Orthorhombic NaLaTi2S6 from first principles

This crystal was built from NaLaTi2O6 (Amm2; itself made from BaTiO3 by substitution) by replacing O by S.

Method
VASP relaxed the cell in PBE, with PBE PAW potentials (Na_pv, S, Ti_sv, La), a 520 eV cutoff, Gaussian smearing of 0.1 eV. A copy was also relaxed with the machine-learned potential MACE-MPA-0 and rSCAN (VASP).

Computing times, on virtual CPUs of a shared server
Method | k-points | One run
PBE (VASP) | 3×7×7 | 5.7 min on 1 CPU
rSCAN (VASP) | 3×7×7 | 3.2 min on 6 CPUs
MACE-MPA-0 | n/a | under 1 s on 1 CPU
One run is the wall time to compute the 10-atom cell from scratch, at fixed geometry with those k-points, plus any analysis of its bands, orbitals and charges, which differs between methods.

A machine-learned potential finds that this structure, once disturbed, distorts and gains at least 105 meV per atom. The formation energy's elemental references include the S8 molecule.

Structure
The crystal is orthorhombic (Amm2). Its primitive cell in fractional coordinates:
a, b, c = 9.4, 4.835, 4.835 Å; α, β, γ = 87.95°, 90°, 90°
S 0.2733 0.9846 0.4735
S 0.2733 0.4735 0.9846
S 0 0.4792 0.4792
S 0.7267 0.9846 0.4735
S 0.7267 0.4735 0.9846
S 0.5 0.4463 0.4463
Na 0 0.0619 0.0619
Ti 0.2478 0.517 0.517
Ti 0.7522 0.517 0.517
La 0.5 0.0223 0.0223

Na has 7 S at 2.90 to 3.41 Å; Ti has 6 S at 2.28 to 2.60 Å.

Properties
Property | PBE | MACE-MPA-0 | rSCAN
Band gap (eV) | 0.21 | n/a | 0.33
Formation energy (eV/atom) | −1.368 | −1.376 | −1.608
Volume per atom (Å³) | 21.96 | 21.74 | 21.67
Harmonic-mean electron mass (m_e) | n/a | n/a | 0.736
Harmonic-mean hole mass (m_e) | n/a | n/a | 0.59

Stability
At 0 K, MACE-MPA-0 finds it unstable, with imaginary vibration at the zone centre (down to 57i cm⁻¹).